Relaxed structures: Ba4Mg3

In Ba4Mg3, one Mg atom in 12 was replaced by Al or Pb. All runs used one cell of 28 atoms, in which the atoms and the lattice relaxed.

Ba4Mg3 (Cmmm), relaxed in r2SCAN (VASP):
{"group": "Cmmm", "cell": {"a": 6.882, "b": 11.979, "c": 7.429}, "sites": [["Ba", "4i", 0, 0.3336, 0], ["Ba", "4k", 0, 0, 0.2616], ["Mg", "2c", 0, 0.5, 0.5], ["Mg", "4f", 0.25, 0.25, 0.5]]}

Ba4Mg3 (Cmmm), relaxed in PBEsol (Quantum ESPRESSO):
{"group": "Cmmm", "cell": {"a": 6.715, "b": 11.66, "c": 7.226}, "sites": [["Ba", "4i", 0, 0.3335, 0], ["Ba", "4k", 0, 0, 0.258], ["Mg", "2c", 0, 0.5, 0.5], ["Mg", "4f", 0.25, 0.25, 0.5]]}

Al substituting for Mg in Ba4Mg3 (Cmmm), 1 in 12, relaxed in r2SCAN (VASP):
{"group": "Fmmm", "cell": {"a": 13.577, "b": 14.826, "c": 23.92}, "sites": [["Al", "4a", 0, 0, 0], ["Ba", "16j", 0.25, 0.25, 0.1672], ["Ba", "16m", 0, 0.1193, 0.2507], ["Ba", "16m", 0, 0.2425, 0.0812], ["Ba", "16o", 0.2404, 0.1181, 0], ["Mg", "4b", 0, 0, 0.5], ["Mg", "8d", 0.25, 0, 0.25], ["Mg", "16n", 0.118, 0, 0.1214], ["Mg", "16n", 0.1267, 0, 0.376]]}

Al substituting for Mg in Ba4Mg3 (Cmmm), 1 in 12, relaxed in PBEsol (Quantum ESPRESSO):
{"group": "Fmmm", "cell": {"a": 13.283, "b": 14.412, "c": 23.238}, "sites": [["Al", "4a", 0, 0, 0], ["Ba", "16j", 0.25, 0.25, 0.1671], ["Ba", "16m", 0, 0.1211, 0.2507], ["Ba", "16m", 0, 0.2449, 0.082], ["Ba", "16o", 0.2411, 0.12, 0], ["Mg", "4b", 0, 0, 0.5], ["Mg", "8d", 0.25, 0, 0.25], ["Mg", "16n", 0.1192, 0, 0.1216], ["Mg", "16n", 0.1269, 0, 0.3759]]}

Pb substituting for Mg in Ba4Mg3 (Cmmm), 1 in 12, relaxed in r2SCAN (VASP):
{"group": "Fmmm", "cell": {"a": 13.584, "b": 14.877, "c": 24.085}, "sites": [["Ba", "16j", 0.25, 0.25, 0.167], ["Ba", "16m", 0, 0.1192, 0.2532], ["Ba", "16m", 0, 0.2283, 0.081], ["Ba", "16o", 0.2469, 0.1174, 0], ["Mg", "4b", 0, 0, 0.5], ["Mg", "8d", 0.25, 0, 0.25], ["Mg", "16n", 0.1219, 0, 0.3777], ["Mg", "16n", 0.1267, 0, 0.1277], ["Pb", "4a", 0, 0, 0]]}

Pb substituting for Mg in Ba4Mg3 (Cmmm), 1 in 12, relaxed in PBEsol (Quantum ESPRESSO):
{"group": "Fmmm", "cell": {"a": 13.322, "b": 14.45, "c": 23.349}, "sites": [["Ba", "16j", 0.25, 0.25, 0.167], ["Ba", "16m", 0, 0.1212, 0.2519], ["Ba", "16m", 0, 0.2396, 0.0821], ["Ba", "16o", 0.2453, 0.1195, 0], ["Mg", "4b", 0, 0, 0.5], ["Mg", "8d", 0.25, 0, 0.25], ["Mg", "16n", 0.1227, 0, 0.1253], ["Mg", "16n", 0.125, 0, 0.3764], ["Pb", "4a", 0, 0, 0]]}
